Relaxed structures from a DFT study of Mo on Te's site in TeO2 (P41212)

They can include metastable forms and reference structures, such as a clean host or a free molecule. Learned potentials proposed many of the starting structures, and made any amorphous part.

A periodic cell (MoO32Te15, charge +2), relaxed in r2SCAN:
48
Lattice="-9.6885 0 0 0 -9.6885 0 -4.8443 -4.8443 7.7035" pbc="T T T"
Te -9.538 -4.73 0.005
Te -4.663 -4.662 0.002
O -3.091 -6.014 0.497
O -3.137 -1.158 0.454
O -7.88 -5.964 0.554
O -8.451 -1.268 0.555
O -8.969 -8.411 1.282
O -4.182 -8.421 1.409
O -4.109 -3.567 1.433
O -9.046 -3.657 1.49
Te -2.597 -7.113 1.947
Te -7.533 -2.324 1.931
Te -2.557 -2.259 1.878
Te -7.224 -6.954 2.01
O -10.842 -10.244 2.261
O -6.216 -10.391 2.44
O -10.997 -5.533 2.462
O -6.041 -5.451 2.494
O -3.625 -11.384 3.319
O -8.494 -6.582 3.335
O -8.577 -11.467 3.384
O -3.739 -6.602 3.372
Te -9.809 -9.742 3.76
Te -5.047 -9.89 3.851
Te -9.845 -5 3.851
Te -4.9 -4.964 3.945
O -11.445 -8.579 4.335
O -6.624 -3.729 4.315
O -6.537 -8.463 4.386
O -11.418 -3.639 4.365
O -10.29 -10.88 5.215
O -10.382 -6.146 5.244
O -5.551 -11.055 5.265
O -5.398 -5.989 5.452
Te -11.793 -12.065 5.696
Te -7.167 -12.377 5.772
Te -11.958 -7.439 5.76
Te -7.104 -7.402 5.83
O -8.496 -4.204 6.215
O -13.264 -9.028 6.297
O -8.412 -8.951 6.273
O -13.242 -4.125 6.414
O -6.106 -13.288 7.144
O -10.802 -12.722 7.15
O -10.859 -7.932 7.209
O -6.001 -7.983 7.251
Te -9.571 -14.383 7.698
Mo -14.276 -14.279 7.695

A periodic cell (MoO32Te15), relaxed in r2SCAN:
48
Lattice="-9.6885 0 0 0 -9.6885 0 -4.8443 -4.8443 7.7035" pbc="T T T"
Mo -9.151 -9.539 0.065
O -3.01 -6.002 0.417
O -7.991 -6.08 0.492
O -8.048 -1.26 0.506
O -3.398 -1.258 0.586
O -4.179 -8.362 1.348
O -8.956 -3.663 1.432
O -9.035 -8.411 1.462
O -4.13 -3.702 1.49
Te -2.572 -7.105 1.883
Te -7.329 -7 1.995
Te -2.615 -2.244 1.968
Te -7.409 -2.389 2.088
O -6.146 -5.39 2.317
O -6.255 -10.378 2.526
O -10.971 -5.51 2.471
O -11.16 -10.29 2.591
O -8.747 -11.468 3.214
O -3.747 -6.533 3.222
O -3.8 -11.49 3.366
O -8.482 -6.496 3.393
Te -9.856 -9.795 3.833
Te -5.037 -9.788 3.848
Te -5.007 -4.883 3.768
Te -9.859 -4.916 3.865
O -6.634 -3.504 4.122
O -11.454 -3.556 4.309
O -6.62 -8.495 4.371
O -11.394 -8.437 4.376
O -5.554 -6.099 5.061
O -10.36 -10.854 5.314
O -5.437 -10.842 5.34
O -10.402 -6.014 5.293
Te -11.943 -12.077 5.706
Te -7.035 -12.239 5.836
Te -11.953 -7.387 5.821
Te -7.074 -7.329 5.79
O -13.4 -4.006 6.219
O -13.189 -9.011 6.301
O -8.411 -8.897 6.297
O -8.451 -4.185 6.254
O -10.955 -12.785 7.136
O -5.917 -7.952 7.141
O -10.819 -7.923 7.227
O -5.896 -5.186 7.567
Te -9.582 -14.357 7.659
Te -14.383 -9.54 7.67
Te -9.501 -9.54 7.676

A periodic cell (MoO32Te15, charge -2), relaxed in r2SCAN:
48
Lattice="-9.6885 0 0 0 -9.6885 0 -4.8443 -4.8443 7.7035" pbc="T T T"
Te -9.511 -4.71 0.043
Te -4.838 -9.507 0.058
O -3.075 -5.985 0.411
O -7.952 -6.063 0.52
O -3.465 -1.199 0.679
O -9.042 -8.458 1.306
O -4.258 -8.308 1.407
O -8.969 -3.667 1.489
O -4.154 -3.658 1.466
Te -2.574 -7.102 1.849
Te -7.397 -7.123 1.974
Te -2.612 -2.264 1.969
Te -7.357 -2.247 2.026
O -10.912 -5.492 2.415
O -6.174 -5.579 2.456
O -11.037 -10.409 2.573
O -6.129 -10.261 2.578
O -3.618 -6.531 3.253
O -3.731 -11.485 3.41
O -8.567 -6.614 3.361
O -8.621 -11.571 3.47
Te -9.709 -9.915 3.812
Te -9.801 -4.926 3.825
Te -5.069 -4.877 3.849
Te -4.967 -9.761 3.965
O -11.392 -3.512 4.248
O -11.293 -8.514 4.373
O -6.565 -8.484 4.45
O -6.634 -3.972 4.625
O -5.274 -6.265 5.128
O -10.419 -5.97 5.267
O -10.26 -10.862 5.359
O -5.449 -10.901 5.363
Te -11.976 -12.056 5.642
Te -11.955 -7.392 5.716
Te -6.949 -7.241 5.836
O -3.957 -13.334 5.887
Te -7.021 -12.308 6.021
O -8.423 -8.793 6.304
O -13.206 -9.006 6.351
O -8.544 -4.106 6.4
O -11.119 -12.876 7.112
O -5.946 -7.973 7.233
O -10.849 -7.856 7.196
Mo -14.176 -14.219 7.447
O -13.029 -5.821 7.406
O -6.041 -5.246 7.461
Te -9.549 -9.442 7.639

A periodic cell (MoO32Te15, charge -1, atomic moments summing to 0.9 μB), relaxed in r2SCAN:
48
Lattice="-9.6885 0 0 0 -9.6885 0 -4.8443 -4.8443 7.7035" pbc="T T T"
O -1.053 -0.573 0.008
O -3.04 -6.007 0.418
O -7.959 -1.172 0.44
O -7.974 -6.053 0.499
O -3.458 -1.251 0.607
O -4.179 -8.363 1.353
O -8.955 -3.604 1.358
O -9.001 -8.385 1.478
O -4.11 -3.698 1.474
Te -2.576 -7.113 1.882
Te -7.448 -2.283 1.948
Te -7.415 -7.11 1.964
Te -2.62 -2.23 1.965
O -10.933 -5.501 2.44
O -6.143 -5.454 2.375
O -6.238 -10.323 2.519
O -11.247 -10.266 2.68
O -8.766 -11.44 3.157
O -3.683 -6.589 3.267
O -3.836 -11.529 3.357
O -8.499 -6.537 3.404
Te -9.85 -9.78 3.836
Te -9.833 -4.913 3.848
Te -5.027 -4.88 3.789
Te -5.019 -9.803 3.859
O -6.581 -3.624 4.255
O -11.407 -3.518 4.257
O -6.6 -8.491 4.371
O -11.349 -8.404 4.418
O -5.469 -6.126 5.135
O -10.298 -10.86 5.315
O -5.433 -10.859 5.349
O -10.421 -5.958 5.3
Te -11.964 -12.094 5.687
Te -11.971 -7.36 5.834
Te -7.049 -7.318 5.785
Te -6.983 -12.298 5.903
O -13.425 -3.862 6.093
O -13.201 -9.004 6.278
O -8.448 -8.868 6.286
O -8.435 -4.194 6.288
O -10.96 -12.783 7.122
O -5.956 -8.031 7.134
O -10.855 -7.894 7.258
Mo -14.099 -14.32 7.644
Te -9.609 -14.352 7.665
Te -14.369 -9.568 7.658
Te -9.51 -9.527 7.675

A periodic cell (MoO32Te15, charge +1, atomic moments summing to 0.7 μB), relaxed in r2SCAN:
48
Lattice="-9.6885 0 0 0 -9.6885 0 -4.8443 -4.8443 7.7035" pbc="T T T"
Mo -9.24 -9.484 0.083
O -3.04 -6.023 0.429
O -7.947 -5.98 0.522
O -8.175 -1.254 0.557
O -3.379 -1.265 0.551
O -4.169 -8.396 1.367
O -9.071 -8.311 1.403
O -4.134 -3.691 1.496
O -9.009 -3.615 1.472
Te -2.553 -7.126 1.872
Te -2.623 -2.266 1.948
Te -7.316 -6.979 1.985
Te -7.429 -2.358 2.017
O -6.205 -10.353 2.413
O -10.972 -5.527 2.447
O -6.064 -5.452 2.359
O -11.004 -10.361 2.511
O -3.697 -6.579 3.262
O -8.571 -11.45 3.361
O -3.765 -11.443 3.357
O -8.461 -6.473 3.387
Te -9.832 -9.785 3.842
Te -5.051 -9.799 3.808
Te -4.918 -4.972 3.798
Te -9.863 -4.951 3.856
O -6.637 -3.621 4.189
O -6.625 -8.483 4.347
O -11.483 -3.595 4.346
O -11.432 -8.533 4.379
O -5.603 -10.898 5.238
O -5.455 -6.131 5.153
O -10.282 -10.899 5.308
O -10.393 -6.087 5.256
Te -11.903 -12.063 5.714
Te -7.08 -12.313 5.759
Te -11.964 -7.416 5.796
Te -7.072 -7.337 5.786
O -8.481 -4.153 6.229
O -13.444 -13.612 6.289
O -13.238 -9.009 6.298
O -8.406 -8.916 6.297
O -10.942 -12.772 7.163
O -10.851 -7.927 7.23
O -5.94 -7.924 7.179
O -6.05 -4.851 7.516
Te -9.587 -14.371 7.671
Te -14.392 -9.517 7.701
Te -9.509 -9.534 7.685

A periodic cell (MoO32Te15, charge +2), relaxed in r2SCAN:
48
Lattice="-9.6885 0 0 0 -9.6885 0 -4.8443 -4.8443 7.7035" pbc="T T T"
O -7.92 -6.183 0.418
O -3.1 -6.042 0.378
O -8.198 -1.204 0.411
O -3.252 -1.399 0.505
O -9.075 -8.59 1.298
O -4.048 -8.492 1.361
O -8.884 -3.717 1.417
O -4.351 -3.896 1.644
Te -2.546 -7.108 1.841
Te -7.485 -7.237 1.905
Te -7.521 -2.223 1.864
Te -2.498 -2.22 2.035
O -11.089 -10.278 2.39
O -6.272 -5.563 2.407
O -11.043 -5.441 2.425
O -6.32 -10.208 2.529
O -3.79 -6.507 3.143
O -8.738 -11.427 3.217
O -8.702 -6.72 3.238
O -3.782 -11.486 3.34
Te -4.887 -4.79 3.353
Te -9.81 -9.718 3.69
Te -9.801 -5.03 3.782
Te -5.057 -9.752 3.851
O -6.531 -3.595 4.163
O -11.26 -3.455 4.232
O -11.439 -8.475 4.28
O -6.359 -8.229 4.539
O -10.268 -10.745 5.242
O -5.588 -10.86 5.283
O -10.421 -6.038 5.254
Te -7.05 -12.305 5.692
Te -11.75 -12.063 5.682
Te -11.951 -7.44 5.767
Te -7.122 -7.385 6.055
O -13.06 -4.137 6.157
O -13.268 -9.021 6.266
O -8.224 -4.289 6.275
O -8.434 -8.929 6.353
O -5.537 -5.764 6.507
O -5.815 -12.849 7.046
O -10.644 -12.722 7.053
O -10.829 -8.014 7.186
Mo -14.2 -14.3 7.37
O -6.07 -8.151 7.403
Te -9.482 -14.386 7.616
Te -9.611 -9.678 7.614
Te -14.359 -9.634 7.687

A periodic cell (MoO32Te15, charge +1, atomic moments summing to 0.7 μB), relaxed in r2SCAN:
48
Lattice="-9.6885 0 0 0 -9.6885 0 -4.8443 -4.8443 7.7035" pbc="T T T"
Mo -9.3 -9.44 0.168
O -3.02 -6.003 0.441
O -7.9 -5.97 0.492
O -3.282 -1.246 0.457
O -8.24 -1.278 0.553
O -4.116 -8.409 1.353
O -8.989 -8.296 1.483
O -8.983 -3.637 1.471
O -4.082 -3.636 1.464
Te -2.53 -7.111 1.883
Te -2.576 -2.253 1.869
Te -7.246 -6.946 1.962
Te -7.429 -2.344 1.964
O -10.804 -10.316 2.335
O -5.989 -5.417 2.347
O -6.167 -10.341 2.366
O -10.922 -5.534 2.436
O -3.638 -11.368 3.305
O -3.67 -6.579 3.28
O -8.514 -11.456 3.365
O -8.367 -6.428 3.374
Te -9.771 -9.78 3.804
Te -5.023 -9.793 3.771
Te -4.889 -4.952 3.836
Te -9.814 -4.945 3.846
O -6.588 -3.663 4.197
O -11.411 -8.566 4.33
O -6.581 -8.485 4.341
O -11.478 -3.686 4.405
O -10.29 -10.931 5.224
O -5.529 -10.928 5.185
O -10.306 -6.146 5.214
O -5.43 -6.105 5.199
Te -7.055 -12.298 5.712
Te -11.862 -12.087 5.719
Te -11.904 -7.42 5.75
Te -7.06 -7.35 5.774
O -8.479 -4.131 6.171
O -13.224 -8.985 6.268
O -8.362 -8.942 6.278
O -13.386 -13.637 6.418
O -10.843 -12.702 7.173
O -10.817 -7.932 7.199
O -5.93 -7.906 7.193
O -6.123 -14.195 7.521
Te -9.551 -14.344 7.636
Te -14.353 -9.51 7.676
Te -9.461 -9.523 7.682

A periodic cell (MoO32Te15, charge +1, atomic moments summing to 0.9 μB), relaxed in r2SCAN:
48
Lattice="-9.6885 0 0 0 -9.6885 0 -4.8443 -4.8443 7.7035" pbc="T T T"
Mo -9.389 -9.391 0.039
O -3.124 -1.167 0.439
O -7.904 -5.988 0.527
O -3.067 -6.037 0.478
O -8.274 -1.198 0.546
O -4.165 -8.435 1.381
O -9.031 -3.621 1.431
O -4.086 -3.58 1.394
O -8.948 -8.405 1.464
Te -2.563 -7.146 1.918
Te -7.485 -2.318 1.896
Te -2.522 -2.26 1.853
Te -7.274 -7.025 1.967
O -10.817 -10.273 2.237
O -6.151 -10.404 2.409
O -10.937 -5.57 2.425
O -6.036 -5.474 2.445
O -3.598 -11.394 3.291
O -3.692 -6.622 3.335
O -8.529 -11.474 3.36
O -8.441 -6.56 3.362
Te -5.016 -9.888 3.838
Te -9.8 -9.798 3.767
Te -9.826 -5.011 3.838
Te -4.917 -5 3.901
O -11.44 -8.584 4.319
O -6.591 -3.754 4.341
O -11.444 -3.717 4.337
O -6.565 -8.539 4.358
O -5.507 -11.059 5.244
O -10.341 -10.962 5.162
O -10.347 -6.166 5.229
O -5.436 -6.102 5.338
Te -11.883 -12.181 5.694
Te -11.954 -7.448 5.74
Te -7.134 -12.378 5.781
Te -7.092 -7.415 5.777
O -8.469 -4.205 6.219
O -13.264 -9.029 6.268
O -8.415 -8.992 6.253
O -13.263 -4.157 6.297
O -10.822 -12.776 7.135
O -6.053 -13.188 7.171
O -10.859 -7.96 7.188
O -6.006 -8.004 7.206
Te -9.563 -14.403 7.682
Te -14.375 -9.576 7.686
Te -9.499 -9.536 7.687

A periodic cell (MoO32Te15, charge -1, atomic moments summing to 0.9 μB), relaxed in r2SCAN:
48
Lattice="-9.6885 0 0 0 -9.6885 0 -4.8443 -4.8443 7.7035" pbc="T T T"
Mo -9.504 -9.45 0.032
O -7.905 -5.993 0.437
O -3.247 -1.158 0.44
O -3.156 -5.954 0.487
O -7.998 -1.061 0.533
O -4.208 -8.403 1.343
O -9.029 -3.559 1.319
O -4.165 -3.496 1.324
O -9.009 -8.284 1.477
Te -2.588 -2.248 1.815
Te -7.403 -7.088 1.906
Te -2.608 -7.139 1.862
Te -7.444 -2.265 1.853
O -10.842 -10.251 2.167
O -6.065 -5.439 2.228
O -6.111 -10.371 2.416
O -10.944 -5.559 2.417
O -8.558 -11.444 3.288
O -3.587 -11.344 3.283
O -3.715 -6.716 3.313
O -8.416 -6.454 3.372
Te -9.814 -9.812 3.716
Te -5 -9.828 3.834
Te -9.861 -4.961 3.831
Te -5.154 -5.194 3.911
O -11.465 -8.54 4.297
O -11.498 -3.737 4.321
O -6.696 -3.745 4.346
O -6.59 -8.56 4.38
O -10.42 -10.962 5.066
O -5.482 -11.028 5.203
O -10.363 -6.131 5.231
Te -12.036 -12.257 5.698
Te -12.001 -7.405 5.692
Te -7.128 -12.299 5.769
Te -7.117 -7.405 5.798
O -13.39 -8.951 6.205
O -8.592 -8.837 6.17
O -8.484 -4.164 6.238
O -13.236 -4.073 6.323
O -5.643 -5.803 6.982
O -10.84 -12.715 7.1
O -6.048 -12.813 7.217
O -6.227 -8.297 7.199
O -10.991 -7.94 7.19
Te -9.641 -14.35 7.64
Te -14.39 -9.618 7.669
Te -9.582 -9.492 7.669

A periodic cell (MoO32Te15, charge -2), relaxed in r2SCAN:
48
Lattice="-9.6885 0 0 0 -9.6885 0 -4.8443 -4.8443 7.7035" pbc="T T T"
Te -4.797 -9.575 0.012
Te -9.495 -4.809 0.005
O -7.983 -6.187 0.479
O -3.14 -5.973 0.52
O -3.241 -1.127 0.625
O -8.986 -8.627 1.369
O -4.258 -8.363 1.359
O -4.144 -3.554 1.396
O -8.978 -3.75 1.461
Te -7.407 -7.246 1.931
Te -2.596 -7.185 1.855
Te -2.568 -2.318 1.916
Te -7.37 -2.289 1.953
O -6.171 -5.627 2.344
O -6.054 -10.302 2.433
O -10.974 -5.559 2.443
O -10.841 -10.544 2.532
O -3.682 -6.754 3.326
O -8.558 -6.69 3.325
O -3.637 -11.477 3.367
O -8.412 -11.618 3.57
Te -9.612 -9.943 3.81
Te -9.799 -5.005 3.795
Te -4.935 -9.833 3.863
Te -5.152 -5.22 3.922
O -6.461 -8.451 4.338
O -11.316 -3.559 4.251
O -11.236 -8.634 4.382
O -6.646 -3.913 4.576
O -5.557 -10.951 5.221
O -10.41 -6.057 5.239
O -10.107 -10.936 5.359
Te -11.865 -12.077 5.635
Te -11.917 -7.466 5.691
Te -7.139 -12.293 5.831
Te -6.887 -7.239 5.767
O -3.849 -13.253 5.904
O -13.156 -9.113 6.338
O -8.379 -8.827 6.267
O -8.511 -4.161 6.339
O -5.816 -5.503 7.011
O -11.013 -12.896 7.11
O -5.875 -8.069 7.105
O -10.828 -7.853 7.182
O -6.037 -12.636 7.306
O -12.869 -5.695 7.311
Mo -14.137 -14.185 7.373
Te -9.511 -9.445 7.639

A periodic cell (MoO32Te15), relaxed in r2SCAN:
48
Lattice="-9.6885 0 0 0 -9.6885 0 -4.8443 -4.8443 7.7035" pbc="T T T"
O -3.141 -6.003 0.446
O -8.001 -6.115 0.485
O -3.337 -1.182 0.54
O -8.001 -1.044 0.463
O -9.008 -3.566 1.276
O -4.152 -3.588 1.343
O -4.255 -8.387 1.371
O -9.163 -8.52 1.498
Te -7.473 -2.237 1.826
Te -2.636 -7.141 1.875
Te -2.618 -2.274 1.884
Te -7.358 -7.1 1.958
O -6.147 -5.53 2.296
O -6.145 -10.353 2.38
O -10.973 -5.551 2.411
O -11.125 -10.317 2.479
O -8.636 -11.422 3.222
O -3.746 -11.501 3.325
O -3.737 -6.707 3.327
O -8.499 -6.584 3.376
Te -9.846 -9.778 3.727
Te -4.987 -9.863 3.776
Te -9.85 -4.972 3.794
Te -5.128 -5.16 3.921
O -6.577 -8.455 4.238
O -11.382 -3.565 4.214
O -11.401 -8.472 4.331
O -6.667 -3.702 4.329
O -10.342 -10.89 5.216
O -5.567 -10.924 5.21
O -10.421 -6.021 5.25
Te -11.886 -12.12 5.627
Te -11.995 -7.395 5.741
Te -7.112 -7.407 5.714
Te -7.123 -12.28 5.764
O -8.512 -8.872 6.147
O -13.293 -4.191 6.135
O -13.222 -9.062 6.221
O -8.37 -4.172 6.326
O -6.048 -8.215 7.021
O -10.871 -12.767 7.061
O -5.88 -12.745 7.122
O -10.898 -7.891 7.191
O -5.728 -5.707 7.336
Mo -14.248 -14.2 7.603
Te -14.373 -9.618 7.621
Te -9.553 -9.496 7.632
Te -9.605 -14.377 7.66

A periodic cell (MoO32Te15, atomic moments summing to 1.6 μB), relaxed in r2SCAN:
48
Lattice="-9.6885 0 0 0 -9.6885 0 -4.8443 -4.8443 7.7035" pbc="T T T"
O -7.924 -6.066 0.437
O -3.143 -6.023 0.417
O -3.244 -1.26 0.447
O -8.007 -1.109 0.44
O -9.004 -8.411 1.422
O -4.153 -8.442 1.37
O -8.972 -3.607 1.361
O -4.163 -3.619 1.365
Te -2.581 -7.128 1.846
Te -7.473 -7.179 1.894
Te -2.598 -2.276 1.9
Te -7.469 -2.221 1.852
O -11.004 -10.281 2.282
O -6.09 -5.444 2.265
O -10.95 -5.513 2.382
O -6.239 -10.238 2.485
O -8.646 -11.431 3.245
O -3.753 -11.424 3.284
O -3.7 -6.578 3.255
O -8.505 -6.537 3.33
Te -9.866 -9.799 3.722
Te -5.006 -9.788 3.836
Te -9.842 -4.977 3.807
Te -5.055 -5.031 3.774
O -11.5 -8.533 4.316
O -6.618 -3.698 4.309
O -11.435 -3.634 4.271
O -6.412 -8.304 4.498
O -10.374 -10.909 5.159
O -5.544 -10.927 5.236
O -10.388 -6.098 5.227
Te -11.964 -12.209 5.693
Te -12.009 -7.409 5.736
Te -7.108 -12.278 5.759
Te -7.219 -7.453 5.978
O -8.555 -8.924 6.192
O -13.211 -4.093 6.192
O -13.381 -8.939 6.254
O -8.407 -4.182 6.262
O -5.626 -5.814 6.795
O -10.822 -12.749 7.108
O -5.979 -12.801 7.165
O -10.929 -7.965 7.179
O -6.255 -8.275 7.361
Te -9.591 -14.358 7.639
Mo -14.32 -14.316 7.578
Te -14.392 -9.626 7.701
Te -9.608 -9.563 7.683

A periodic cell (MoO32Te15, charge -2), relaxed in r2SCAN:
48
Lattice="-9.6885 0 0 0 -9.6885 0 -4.8443 -4.8443 7.7035" pbc="T T T"
O -1.322 -8.502 0.119
Mo -9.584 -9.483 0.163
O -7.973 -6.149 0.401
O -3.152 -1.199 0.4
O -3.103 -5.975 0.47
O -8.012 -1.174 0.463
O -4.192 -8.408 1.294
O -4.148 -3.514 1.277
O -8.932 -3.682 1.375
O -8.772 -8.529 1.605
Te -7.397 -2.279 1.839
Te -2.608 -2.315 1.821
Te -7.34 -7.063 1.931
Te -2.66 -7.104 1.922
O -10.802 -10.288 2.148
O -6.108 -5.356 2.111
O -10.981 -5.507 2.432
O -6.196 -10.235 2.487
O -8.639 -11.453 3.158
O -3.642 -11.338 3.22
O -3.845 -6.595 3.288
O -8.452 -6.411 3.314
Te -9.773 -9.871 3.698
Te -4.959 -9.699 3.798
Te -5.288 -4.978 3.828
Te -9.872 -4.945 3.845
O -6.865 -3.541 3.983
O -11.505 -8.553 4.304
O -11.632 -3.839 4.444
O -6.305 -8.287 4.509
O -10.476 -11.033 5.002
O -5.425 -10.898 5.168
O -10.354 -6.159 5.211
Te -7.068 -12.196 5.624
Te -12.072 -12.228 5.721
Te -12.008 -7.413 5.702
Te -6.917 -7.179 5.954
O -8.512 -8.795 6.144
O -8.514 -4.183 6.148
O -13.388 -8.939 6.252
O -13.51 -13.552 6.486
O -5.42 -6.02 6.804
O -10.906 -12.779 7.11
O -10.956 -7.975 7.154
O -6.26 -8.328 7.348
Te -9.594 -14.361 7.581
Te -9.501 -9.498 7.558
Te -14.409 -9.632 7.687

A periodic cell (MoO32Te15, charge -1, atomic moments summing to 0.9 μB), relaxed in r2SCAN:
48
Lattice="-9.6885 0 0 0 -9.6885 0 -4.8443 -4.8443 7.7035" pbc="T T T"
O -7.93 -6.094 0.489
O -3.1 -6.009 0.467
O -3.261 -1.176 0.526
O -7.891 -1.076 0.459
O -8.969 -3.575 1.298
O -4.092 -3.575 1.334
O -4.188 -8.408 1.38
O -9 -8.432 1.538
Te -7.406 -2.25 1.842
Te -2.578 -7.159 1.881
Te -2.545 -2.253 1.88
Te -7.365 -7.154 1.957
O -6.098 -5.51 2.295
O -6.083 -10.362 2.407
O -11.023 -10.296 2.43
O -10.908 -5.565 2.427
O -8.572 -11.434 3.234
O -3.674 -11.48 3.317
O -3.68 -6.714 3.328
O -8.427 -6.569 3.416
Te -4.931 -9.865 3.805
Te -9.797 -9.803 3.778
Te -9.806 -4.973 3.824
Te -5.104 -5.173 3.92
O -11.347 -3.599 4.238
O -6.538 -8.513 4.298
O -11.382 -8.486 4.351
O -6.639 -3.724 4.356
O -5.479 -10.963 5.223
O -10.306 -10.913 5.214
O -10.368 -6.042 5.273
Te -11.948 -12.235 5.688
Te -7.069 -7.424 5.748
Te -7.077 -12.287 5.787
Te -11.967 -7.397 5.755
O -13.238 -9.026 6.237
O -8.505 -8.865 6.16
O -13.163 -4.118 6.151
O -8.378 -4.165 6.31
O -10.817 -12.763 7.106
O -6.083 -8.286 7.088
O -5.909 -12.765 7.179
O -10.885 -7.922 7.207
O -5.646 -5.776 7.258
Te -9.585 -14.373 7.665
Mo -14.226 -14.249 7.653
Te -14.335 -9.639 7.658
Te -9.524 -9.51 7.655

A periodic cell (MoO32Te15, charge +1, atomic moments summing to 0.7 μB), relaxed in r2SCAN:
48
Lattice="-9.6885 0 0 0 -9.6885 0 -4.8443 -4.8443 7.7035" pbc="T T T"
Te -4.761 -4.714 -0.001
O -7.936 -6.083 0.427
O -3.147 -6.015 0.426
O -3.288 -1.274 0.469
O -8.141 -1.094 0.503
O -9.074 -8.437 1.402
O -4.165 -8.436 1.38
O -8.977 -3.62 1.367
O -4.184 -3.633 1.408
Te -7.455 -7.166 1.887
Te -2.589 -7.122 1.857
Te -2.611 -2.291 1.909
Te -7.497 -2.236 1.87
O -11.025 -10.292 2.313
O -6.122 -5.484 2.264
O -10.97 -5.509 2.393
O -6.239 -10.275 2.466
O -8.655 -11.43 3.268
O -3.735 -11.436 3.317
O -8.527 -6.577 3.312
O -3.713 -6.586 3.27
Te -9.85 -9.761 3.679
Te -5.023 -9.809 3.829
Te -5.076 -5.066 3.772
Te -9.83 -4.991 3.795
O -11.477 -8.532 4.307
O -6.615 -3.689 4.297
O -11.386 -3.582 4.255
O -6.457 -8.339 4.461
O -10.332 -10.861 5.18
O -5.561 -10.936 5.241
O -10.396 -6.09 5.224
Te -11.829 -12.082 5.635
Te -11.99 -7.419 5.733
Te -7.102 -12.289 5.76
Te -7.231 -7.477 5.95
O -13.348 -8.97 6.246
O -8.549 -8.926 6.208
O -13.26 -4.167 6.164
O -8.349 -4.202 6.292
O -5.673 -5.731 6.88
O -10.81 -12.746 7.07
O -5.899 -12.791 7.151
O -10.919 -7.942 7.192
O -6.204 -8.231 7.32
Mo -14.261 -14.262 7.522
Te -9.562 -14.373 7.651
Te -14.391 -9.623 7.685

A periodic cell (MoO64Te31, charge +2), relaxed in r2SCAN:
96
Lattice="0 9.6885 -7.7035 9.6885 0 -7.7035 -9.6885 0 -7.7035" pbc="T T T"
O -1.18 9.13 -20.856
O 1.066 7.877 -19.736
Te -0.176 9.582 -19.3
O -1.756 5.933 -18.709
O 4.099 8.43 -17.894
O -0.757 8.461 -17.916
Te -2.282 7.106 -17.337
Te 2.561 7.133 -17.344
O -3.61 5.515 -16.83
O 1.291 5.499 -16.816
O -5.997 6.619 -15.882
O -1.133 6.594 -15.927
O 3.715 6.618 -15.944
Te -4.718 4.97 -15.406
Te 0.168 5.028 -15.381
Te 5.05 5.051 -15.406
O 6.606 8.533 -14.962
O -3.071 3.689 -14.931
O 1.82 3.751 -14.858
O -8.463 8.413 -14.859
O -3.096 8.555 -14.883
O 1.762 8.568 -14.874
O 0.717 1.28 -14.12
O -4.173 6.077 -13.981
O 0.682 6.163 -13.972
O 5.573 6.169 -13.985
Te -2.569 2.601 -13.479
Te -7.564 7.346 -13.467
Te -2.584 7.406 -13.472
Te 2.3 7.444 -13.466
Te 7.173 7.449 -13.527
Te 2.479 2.769 -13.404
O -6.121 4.212 -12.989
O 3.676 4.267 -12.952
O -6.266 9.007 -13.026
O 3.603 9.039 -12.964
O -1.265 4.202 -12.941
O -1.23 8.931 -12.889
O -3.713 3.152 -12.099
O 1.228 3.177 -12.068
O -3.76 7.932 -12.103
O 6.096 8.014 -12.084
O 6.011 3.079 -12.017
O 1.202 7.957 -12.004
Te -4.963 4.81 -11.65
Te -5.083 9.526 -11.635
Te 4.755 9.562 -11.563
Te 9.525 4.607 -11.473
Te 4.808 4.726 -11.46
Te -0.129 4.756 -11.544
Te -0.106 9.516 -11.51
O -1.731 1.205 -11.103
O 3.073 1.196 -11.069
O -6.609 6.016 -11.092
O -6.509 1.236 -11.042
O 3.152 5.979 -11.01
O -1.671 6.104 -11.021
O -5.421 3.683 -10.154
O 4.197 8.43 -10.164
O 9.005 3.426 -10.08
O -0.653 3.608 -10.142
O 4.211 3.571 -10.117
O -0.556 8.519 -9.946
Te -6.917 2.484 -9.703
Te 7.345 2.128 -9.642
Te -2.246 2.302 -9.64
Te 2.548 2.271 -9.615
Te 2.6 7.12 -9.629
Te -2.24 7.176 -9.575
O 6.004 0.631 -9.202
O -3.522 0.68 -9.135
O 1.274 0.672 -9.129
O -3.518 5.576 -9.121
O 1.267 5.553 -9.08
O -8.398 0.718 -8.992
O 8.419 1.231 -8.255
O -5.932 1.824 -8.251
O 3.674 1.73 -8.203
O -1.119 1.765 -8.234
O -1.153 6.607 -8.143
Te 4.955 0.133 -7.701
Te -4.661 0.168 -7.727
Te 0.154 0.154 -7.702
Mo -9.427 0.259 -7.708
Te 0.132 4.954 -7.703
O -3.074 3.714 -7.164
O 1.729 3.671 -7.203
O -4.189 1.289 -6.291
O 0.671 1.273 -6.274
O 5.554 1.265 -6.323
O 0.631 6.001 -6.2
Te 2.269 2.548 -5.788
Te -2.558 2.561 -5.763
O -1.263 4.102 -5.212
O 1.192 3.073 -4.336
O -1.811 1.071 -3.374
